Relaxed structures: Na2CaGeCl6

In Na2CaGeCl6, one Cl atom in 24 (site 1 of 2) was replaced by Se, Br or I. All runs used one cell of 40 atoms, in which the atoms and the lattice relaxed.

Na2CaGeCl6 (R3), relaxed in HSE06:
{"group": "R3", "cell": {"a": 6.975, "c": 18.626}, "sites": [["Ca", "3a", 0, 0, 0.7999], ["Cl", "9b", 0.0169, 0.3723, 0.5618], ["Cl", "9b", 0.0171, 0.7096, 0.3933], ["Ge", "3a", 0, 0, 0.302], ["Na", "3a", 0, 0, 0.5019], ["Na", "3a", 0, 0, 0.9999]]}

Na2CaGeCl6 (R3), relaxed in PBEsol:
{"group": "R3", "cell": {"a": 6.912, "c": 18.337}, "sites": [["Ca", "3a", 0, 0, 0.7996], ["Cl", "9b", 0.0167, 0.3739, 0.5617], ["Cl", "9b", 0.0182, 0.7105, 0.3933], ["Ge", "3a", 0, 0, 0.3017], ["Na", "3a", 0, 0, 0.0005], ["Na", "3a", 0, 0, 0.5022]]}

Na2CaGeCl6 (R3), relaxed in r2SCAN+rVV10:
{"group": "R3", "cell": {"a": 6.878, "c": 18.419}, "sites": [["Ca", "3a", 0, 0, 0.2002], ["Cl", "9b", 0.0336, 0.3503, 0.771], ["Cl", "9b", 0.0365, 0.6775, 0.2725], ["Ge", "3a", 0, 0, 0.6984], ["Na", "3a", 0, 0, 0.0017], ["Na", "3a", 0, 0, 0.5005]]}

Se substituting for Cl (site 1 of 2) in Na2CaGeCl6 (R3), 1 in 24, spin-polarized, relaxed in HSE06:
40
Lattice="7.0099 4.0368 -6.2317 -6.9441 4.0161 -6.1714 -0.0149 8.0548 6.2027" pbc="T T T"
Na 3.461 6.072 -9.316
Na -3.453 6.008 -9.218
Na 0.059 12.136 -9.245
Cl 2.33 8.363 -8.161
Cl -0.918 6.006 -8.146
Cl -1.279 9.961 -8.123
Ge 0.019 8.083 -6.806
Na 3.485 10.067 -6.179
Na 0.017 4.066 -6.146
Cl -2.568 3.858 -5.087
Cl 4.492 3.863 -5.108
Cl 1.213 6.289 -5.112
Cl -2.069 7.903 -5.12
Cl 4.928 7.945 -5.12
Cl -2.349 12.354 -5.091
Cl 1.424 13.987 -5.088
Cl -5.841 6.298 -5.008
Cl 0.965 9.93 -5.047
Ca 0.021 12.165 -3.755
Ca -3.465 6.037 -3.72
Ca 3.538 6.022 -3.73
Na 0.064 7.892 -3.145
Cl 2.336 4.263 -1.955
Cl 2.575 7.937 -1.974
Cl 5.776 10.349 -2.02
Cl -0.943 1.898 -1.95
Cl -1.371 5.861 -1.94
Cl -4.349 8.064 -1.883
Cl -4.77 11.825 -1.924
Cl 2.116 11.974 -1.94
Se -1.15 10.173 -1.843
Ge -3.181 10.014 -0.739
Ge -0.017 4.005 -0.576
Ge 3.489 10.092 -0.582
Na 3.479 6.048 -0.005
Na -6.915 12.026 0.035
Cl 0.936 5.897 1.114
Cl -2.417 8.365 1.094
Cl 1.438 9.986 1.17
Ca 0.002 8.069 2.468

Se substituting for Cl (site 1 of 2) in Na2CaGeCl6 (R3), 1 in 24, spin-polarized, relaxed in PBEsol:
40
Lattice="6.9278 3.9993 -6.1164 -6.8899 3.9881 -6.0817 -0.0092 7.9963 6.1047" pbc="T T T"
Na -3.428 5.974 -9.071
Na 3.426 6.008 -9.129
Na 0.034 12.037 -9.084
Cl -0.892 5.959 -8.041
Cl 2.291 8.277 -8.02
Cl -1.3 9.886 -7.988
Ge 0.017 8.018 -6.691
Na -3.435 9.985 -6.059
Na 3.445 9.993 -6.064
Na -0.003 4.041 -6.04
Cl 1.445 13.848 -5.052
Cl -2.578 3.829 -5.008
Cl 4.429 3.838 -5.009
Cl 1.198 6.252 -5.033
Cl -2.065 7.825 -5.041
Cl 4.866 7.888 -5.015
Cl 0.94 9.842 -4.963
Cl -2.337 12.265 -5.005
Cl -5.803 6.247 -4.939
Ca -3.46 6.006 -3.653
Ca 3.498 5.982 -3.665
Ca 0.004 12.051 -3.697
Na 0.039 7.845 -3.074
Cl 5.706 10.275 -1.971
Cl -0.922 1.886 -1.921
Cl 2.293 4.243 -1.92
Cl -1.368 5.799 -1.917
Cl 2.546 7.885 -1.929
Cl -4.335 7.964 -1.862
Cl -4.749 11.755 -1.898
Cl 2.08 11.86 -1.913
Se -1.161 10.117 -1.815
Ge -3.209 9.974 -0.68
Ge -0.007 3.978 -0.574
Ge 3.438 10.006 -0.579
Na -6.867 11.945 0.031
Cl 0.924 5.851 1.095
Cl -2.385 8.296 1.105
Cl 1.416 9.914 1.15
Ca 0.006 8.008 2.422

Se substituting for Cl (site 1 of 2) in Na2CaGeCl6 (R3), 1 in 24, spin-polarized, relaxed in r2SCAN:
40
Lattice="6.9629 4.0136 -6.1965 -6.9023 3.9943 -6.1411 -0.0136 8.0091 6.1696" pbc="T T T"
Na 3.445 6.034 -9.283
Na -3.433 5.981 -9.194
Cl -0.928 5.968 -8.099
Cl 2.326 8.286 -8.112
Cl -1.267 9.927 -8.072
Ge 0.025 8.031 -6.773
Na 3.466 10.014 -6.163
Na 0.015 4.044 -6.132
Cl -2.535 3.84 -5.06
Cl 4.481 3.846 -5.067
Cl 1.205 6.231 -5.083
Cl -2.072 7.867 -5.089
Cl 4.883 7.924 -5.08
Cl -2.347 12.264 -5.055
Cl 1.4 13.926 -5.056
Cl -5.821 6.236 -4.978
Cl 0.984 9.874 -5.007
Ca -3.454 6.009 -3.694
Ca 3.519 5.992 -3.706
Ca 0.019 12.09 -3.733
Na 0.06 7.848 -3.153
Cl 2.536 7.897 -1.955
Cl 5.742 10.273 -2.001
Cl -0.957 1.892 -1.934
Cl 2.325 4.225 -1.94
Cl -1.35 5.84 -1.925
Cl -4.353 8.002 -1.872
Cl -4.738 11.788 -1.906
Cl 2.114 11.923 -1.927
Se -1.151 10.1 -1.847
Ge -3.163 9.973 -0.735
Ge -0.012 3.983 -0.577
Ge 3.462 10.033 -0.581
Na 3.462 6.01 -0.015
Na -6.883 11.964 0.016
Cl 0.955 5.866 1.116
Cl -2.403 8.295 1.101
Cl 1.408 9.952 1.169
Ca 0.004 8.023 2.457
Na -0.004 4.057 3.121

Se substituting for Cl (site 1 of 2) in Na2CaGeCl6 (R3), 1 in 24, spin-polarized, relaxed in r2SCAN+rVV10:
40
Lattice="6.9092 3.9827 -6.1575 -6.8494 3.9635 -6.103 -0.0132 7.9583 6.1381" pbc="T T T"
Na 3.422 5.996 -9.241
Cl 2.323 8.213 -8.054
Cl -0.936 5.924 -8.046
Cl -1.248 9.871 -8.01
Ge 0.028 7.972 -6.728
Na 0.008 4.007 -6.105
Na 3.438 9.935 -6.121
Cl -2.061 7.834 -5.051
Cl -2.493 3.815 -5.019
Cl 4.472 3.808 -5.024
Cl 1.183 6.169 -5.044
Cl 4.838 7.878 -5.037
Cl 0.994 9.803 -4.963
Cl -2.337 12.168 -5.017
Cl 1.397 13.841 -5.034
Cl -5.784 6.178 -4.938
Ca 3.492 5.943 -3.681
Ca -3.417 5.962 -3.674
Ca 0.019 12.007 -3.703
Na 0.065 7.796 -3.141
Na -3.421 13.885 -3.008
Cl 5.706 10.185 -1.975
Cl -0.966 1.873 -1.918
Cl 2.323 4.177 -1.915
Cl -1.33 5.827 -1.894
Cl 2.504 7.842 -1.938
Cl -4.341 7.954 -1.852
Cl -4.696 11.709 -1.89
Cl 2.108 11.87 -1.903
Se -1.145 10.018 -1.841
Ge -3.161 9.895 -0.74
Ge -0.012 3.956 -0.576
Ge 3.434 9.972 -0.579
Na 3.433 5.976 -0.017
Na -6.828 11.891 0.012
Cl 0.965 5.822 1.118
Cl -2.403 8.212 1.113
Cl 1.386 9.906 1.182
Ca -0.007 7.97 2.436
Na -0.01 4.028 3.087

Br substituting for Cl (site 1 of 2) in Na2CaGeCl6 (R3), 1 in 24, relaxed in HSE06:
40
Lattice="7.0218 4.0375 -6.2515 -6.9725 4.0241 -6.2046 -0.0131 8.0584 6.226" pbc="T T T"
Na -3.467 6.031 -9.295
Na 3.525 6.064 -9.302
Na 0.043 12.11 -9.317
Cl -0.921 5.939 -8.184
Cl 2.338 8.318 -8.197
Cl -1.297 9.941 -8.177
Ge 0.036 8.072 -6.845
Na 0.033 4.056 -6.19
Na -3.467 10.064 -6.213
Na 3.525 10.074 -6.24
Cl -2.53 3.879 -5.081
Cl 4.484 3.865 -5.121
Cl -5.841 6.312 -5.087
Cl 1.217 6.297 -5.134
Cl -2.058 7.924 -5.126
Cl 4.949 7.949 -5.138
Cl 0.982 9.928 -5.123
Cl -2.329 12.349 -5.109
Cl 1.386 14.072 -5.056
Ca 3.549 6.035 -3.75
Ca 0.048 12.122 -3.768
Ca -3.484 6.055 -3.726
Na 0.087 7.942 -3.166
Cl -0.945 1.928 -1.961
Cl 2.336 4.276 -1.972
Cl 2.597 7.95 -1.985
Cl 5.816 10.328 -1.984
Cl 2.15 11.968 -1.96
Cl -1.359 5.907 -1.95
Cl -4.454 7.954 -1.934
Br -1.194 10.209 -1.936
Cl -4.863 11.956 -1.944
Ge 0.011 4.037 -0.583
Ge 3.515 10.079 -0.6
Ge -3.544 10.07 -0.535
Na -0.018 0.028 -0.021
Cl 0.954 5.902 1.117
Cl 1.422 9.965 1.117
Cl -2.411 8.312 1.17
Ca -0.017 8.072 2.48

Br substituting for Cl (site 1 of 2) in Na2CaGeCl6 (R3), 1 in 24, relaxed in PBEsol:
40
Lattice="6.9612 4.0002 -6.1491 -6.9103 3.987 -6.1007 -0.014 7.9843 6.123" pbc="T T T"
Na 0.042 11.999 -9.15
Na -3.434 5.973 -9.127
Na 3.497 6.009 -9.129
Cl -0.896 5.883 -8.052
Cl 2.313 8.253 -8.067
Cl -1.295 9.845 -8.043
Ge 0.039 7.993 -6.74
Na 0.03 4.014 -6.074
Na -3.431 9.971 -6.092
Na 3.494 9.979 -6.12
Cl 1.22 6.246 -5.064
Cl 4.909 7.866 -5.056
Cl -2.517 3.846 -4.995
Cl 4.437 3.831 -5.032
Cl -5.781 6.261 -5.002
Cl -2.032 7.837 -5.044
Cl 0.967 9.834 -5.037
Cl -2.3 12.24 -5.022
Cl 1.38 13.941 -4.97
Ca -3.453 6.001 -3.666
Ca 3.522 5.982 -3.694
Ca 0.049 12.006 -3.71
Na 0.09 7.868 -3.101
Cl 2.588 7.879 -1.956
Cl 5.757 10.247 -1.959
Cl -0.917 1.917 -1.94
Cl 2.304 4.25 -1.946
Cl -1.353 5.846 -1.918
Cl -4.406 7.88 -1.9
Br -1.188 10.123 -1.915
Cl -4.831 11.833 -1.913
Cl 2.126 11.846 -1.929
Ge 0.014 4.003 -0.588
Ge 3.482 9.985 -0.604
Ge -3.524 9.976 -0.53
Na -0.023 0.033 -0.007
Cl 0.941 5.851 1.098
Cl 1.413 9.862 1.094
Cl -2.391 8.242 1.158
Ca -0.019 7.998 2.43

Br substituting for Cl (site 1 of 2) in Na2CaGeCl6 (R3), 1 in 24, relaxed in r2SCAN:
40
Lattice="6.9737 4.0099 -6.2221 -6.9256 3.9964 -6.1765 -0.0124 8.0058 6.1989" pbc="T T T"
Na 3.499 6.023 -9.279
Cl 2.33 8.247 -8.156
Cl -0.933 5.9 -8.141
Cl -1.278 9.892 -8.134
Ge 0.038 8.019 -6.813
Na 0.029 4.027 -6.175
Cl 4.477 3.841 -5.088
Cl -5.81 6.249 -5.056
Cl 1.207 6.233 -5.11
Cl -2.056 7.885 -5.098
Cl 4.902 7.913 -5.107
Cl 0.998 9.864 -5.091
Cl -2.322 12.245 -5.077
Cl -2.491 3.856 -5.049
Cl 1.362 14 -5.02
Ca -3.46 6.016 -3.707
Ca 3.527 5.995 -3.731
Ca 0.047 12.039 -3.747
Na 0.088 7.888 -3.175
Na -3.456 13.994 -3.075
Cl 2.329 4.231 -1.958
Cl 2.56 7.899 -1.971
Cl 5.785 10.244 -1.968
Cl -0.956 1.919 -1.949
Cl -1.339 5.886 -1.935
Cl -4.443 7.903 -1.919
Br -1.181 10.121 -1.924
Cl -4.821 11.891 -1.929
Cl 2.144 11.904 -1.942
Ge 0.01 4.011 -0.579
Ge 3.492 10.011 -0.597
Ge -3.522 10 -0.531
Na -0.018 0.029 -0.036
Na -3.473 5.997 -0.002
Na 3.483 6 -0.021
Cl 0.971 5.867 1.12
Cl 1.399 9.917 1.121
Cl -2.406 8.235 1.177
Ca -0.017 8.019 2.47
Na -0.006 4.023 3.103

Br substituting for Cl (site 1 of 2) in Na2CaGeCl6 (R3), 1 in 24, relaxed in r2SCAN+rVV10:
40
Lattice="6.9251 3.9808 -6.1759 -6.8779 3.9671 -6.1315 -0.0117 7.9508 6.1556" pbc="T T T"
Na 3.47 5.979 -9.225
Cl -0.947 5.851 -8.077
Cl 2.325 8.176 -8.091
Cl -1.259 9.843 -8.066
Ge 0.037 7.958 -6.772
Na 0.027 3.998 -6.137
Cl 1.196 6.171 -5.071
Cl -2.051 7.846 -5.053
Cl 4.86 7.873 -5.065
Cl -2.454 3.827 -5.003
Cl 4.468 3.809 -5.043
Cl -5.781 6.187 -5.01
Cl 1.01 9.794 -5.045
Cl -2.317 12.141 -5.032
Cl 1.343 13.92 -4.97
Ca 3.506 5.95 -3.704
Ca -3.435 5.975 -3.682
Ca 0.044 11.952 -3.718
Na 0.091 7.829 -3.169
Cl 2.528 7.845 -1.952
Cl -0.97 1.905 -1.931
Cl 2.325 4.186 -1.939
Cl -1.322 5.864 -1.913
Cl -4.429 7.848 -1.899
Br -1.163 10.029 -1.903
Cl 5.753 10.157 -1.948
Cl -4.781 11.821 -1.91
Cl 2.135 11.833 -1.92
Ge 0.013 3.98 -0.586
Ge 3.467 9.943 -0.597
Ge -3.502 9.933 -0.529
Na -0.017 0.029 -0.046
Na -3.449 5.954 -0.009
Na 3.457 5.957 -0.027
Cl 0.982 5.828 1.118
Cl 1.381 9.864 1.119
Cl -2.404 8.16 1.178
Ca -0.019 7.966 2.45
Na -0.004 3.999 3.066
Na 3.444 9.927 3.067

I substituting for Cl (site 1 of 2) in Na2CaGeCl6 (R3), 1 in 24, relaxed in HSE06:
40
Lattice="7.0942 4.0564 -6.3111 -6.9706 4.0209 -6.1947 -0.0312 8.0733 6.2504" pbc="T T T"
Na -3.431 6.02 -9.307
Na 3.585 6.102 -9.322
Cl -0.866 5.954 -8.218
Cl 2.384 8.365 -8.242
Cl -1.206 9.958 -8.205
Ge 0.099 8.099 -6.916
Na 3.579 10.097 -6.271
Na 0.079 4.096 -6.16
Na -3.436 10.065 -6.211
Cl 4.549 3.863 -5.168
Cl 1.357 6.291 -5.219
Cl -2.021 7.88 -5.173
Cl 5.039 7.956 -5.207
Cl 1.029 9.957 -5.166
Cl -2.539 3.892 -5.07
Cl -5.84 6.331 -5.077
Cl -2.28 12.37 -5.138
Cl 1.376 14.21 -4.995
Ca 3.642 6.033 -3.784
Ca 0.122 12.185 -3.818
Ca -3.484 6.084 -3.72
Na 0.203 7.791 -3.279
Cl -0.934 1.959 -1.97
Cl 2.379 4.304 -2.005
Cl -1.36 5.899 -1.951
Cl 2.684 7.955 -2.037
Cl 5.851 10.376 -2.019
Cl 2.196 12.005 -1.974
Cl -4.494 7.952 -1.898
I -1.199 10.095 -1.922
Cl -4.891 11.975 -1.915
Ge 0.023 4.054 -0.584
Ge 3.561 10.106 -0.626
Ge -3.639 10.09 -0.461
Na -0.047 0.069 -0.037
Cl 0.951 5.939 1.118
Cl 1.453 9.977 1.133
Cl -2.487 8.317 1.255
Ca -0.039 8.108 2.481
Na -0.018 4.085 3.142

I substituting for Cl (site 1 of 2) in Na2CaGeCl6 (R3), 1 in 24, relaxed in PBEsol:
40
Lattice="7.0318 4.0156 -6.21 -6.9083 3.9817 -6.0935 -0.0325 7.9931 6.149" pbc="T T T"
Na -3.398 5.956 -9.142
Na 3.556 6.044 -9.146
Cl -0.844 5.884 -8.085
Cl 2.364 8.294 -8.115
Cl -1.211 9.866 -8.065
Ge 0.103 8.008 -6.801
Na 3.547 9.991 -6.154
Na 0.071 4.047 -6.05
Na -3.395 9.964 -6.094
Cl 1.367 6.239 -5.169
Cl 4.503 3.823 -5.074
Cl -1.987 7.783 -5.101
Cl 4.996 7.867 -5.128
Cl 1.014 9.846 -5.076
Cl -2.523 3.856 -4.984
Cl -5.778 6.278 -4.997
Cl -2.254 12.251 -5.049
Cl 1.367 14.078 -4.905
Ca 0.122 12.057 -3.762
Ca -3.453 6.027 -3.658
Ca 3.618 5.978 -3.727
Na 0.209 7.705 -3.219
Cl -0.903 1.951 -1.962
Cl 2.339 4.275 -1.982
Cl 2.669 7.882 -2.005
Cl 5.79 10.289 -2.001
Cl -1.354 5.847 -1.913
Cl -4.452 7.873 -1.858
I -1.199 9.994 -1.906
Cl -4.864 11.845 -1.89
Cl 2.166 11.873 -1.939
Ge 0.034 4.02 -0.586
Ge 3.523 10.003 -0.624
Ge -3.628 9.988 -0.443
Na -0.055 0.077 -0.032
Cl 0.945 5.881 1.097
Cl 1.446 9.866 1.1
Cl -2.478 8.241 1.245
Ca -0.044 8.027 2.426
Na -0.024 4.045 3.101

I substituting for Cl (site 1 of 2) in Na2CaGeCl6 (R3), 1 in 24, relaxed in r2SCAN:
40
Lattice="7.0441 4.0285 -6.2816 -6.923 3.9905 -6.1693 -0.0278 8.0222 6.2277" pbc="T T T"
Na 3.555 6.06 -9.3
Cl -0.878 5.909 -8.178
Cl 2.38 8.292 -8.198
Cl -1.188 9.914 -8.159
Ge 0.104 8.045 -6.891
Na 3.557 10.029 -6.256
Na -3.408 9.994 -6.198
Na 0.07 4.066 -6.146
Cl 1.356 6.226 -5.204
Cl 4.991 7.92 -5.177
Cl 4.541 3.835 -5.136
Cl -2.018 7.835 -5.148
Cl 1.046 9.886 -5.128
Cl -2.271 12.265 -5.105
Cl -2.502 3.867 -5.039
Cl -5.811 6.263 -5.046
Cl 1.35 14.144 -4.95
Ca 3.624 5.991 -3.763
Ca 0.124 12.101 -3.795
Ca -3.463 6.043 -3.699
Na 0.203 7.732 -3.291
Na -3.433 13.997 -3.06
Cl -0.945 1.95 -1.962
Cl 2.374 4.258 -1.992
Cl 2.645 7.903 -2.023
Cl 5.823 10.292 -2.001
Cl 2.188 11.943 -1.95
Cl -1.34 5.878 -1.936
Cl -4.486 7.897 -1.88
I -1.187 10.005 -1.907
Cl -4.846 11.91 -1.9
Ge 0.023 4.023 -0.578
Ge 3.541 10.044 -0.617
Ge -3.62 10.021 -0.451
Na -0.047 0.07 -0.057
Cl 0.973 5.905 1.123
Cl 1.434 9.933 1.142
Cl -2.485 8.237 1.268
Ca -0.039 8.056 2.473
Na -0.02 4.061 3.107

I substituting for Cl (site 1 of 2) in Na2CaGeCl6 (R3), 1 in 24, relaxed in r2SCAN+rVV10:
40
Lattice="6.992 3.9989 -6.2333 -6.8728 3.959 -6.1246 -0.025 7.9677 6.1854" pbc="T T T"
Na 3.524 6.015 -9.238
Cl -0.89 5.855 -8.112
Cl 2.376 8.223 -8.133
Cl -1.169 9.869 -8.089
Ge 0.106 7.98 -6.839
Na -3.385 9.92 -6.159
Na 3.533 9.958 -6.215
Na 0.061 4.036 -6.107
Cl 1.354 6.165 -5.175
Cl 4.53 3.801 -5.091
Cl -2.01 7.791 -5.107
Cl 4.948 7.876 -5.138
Cl 1.058 9.81 -5.079
Cl -2.263 12.158 -5.058
Cl -2.469 3.838 -4.993
Cl -5.784 6.199 -4.999
Cl 1.334 14.066 -4.895
Ca 0.123 12.009 -3.762
Ca 3.603 5.944 -3.732
Ca -3.438 6.005 -3.673
Na 0.204 7.669 -3.283
Na -3.405 13.894 -3.045
Cl 2.372 4.21 -1.973
Cl 2.612 7.847 -2.005
Cl 5.79 10.208 -1.98
Cl -0.956 1.939 -1.944
Cl -1.325 5.851 -1.914
Cl -4.471 7.842 -1.856
I -1.169 9.912 -1.883
Cl -4.804 11.838 -1.88
Cl 2.18 11.87 -1.924
Ge 0.025 3.995 -0.583
Ge 3.511 9.972 -0.615
Ge -3.594 9.953 -0.445
Na -0.046 0.07 -0.072
Cl 0.985 5.866 1.122
Cl 1.42 9.883 1.143
Cl -2.485 8.161 1.274
Ca -0.039 8.005 2.45
Na -0.019 4.04 3.07
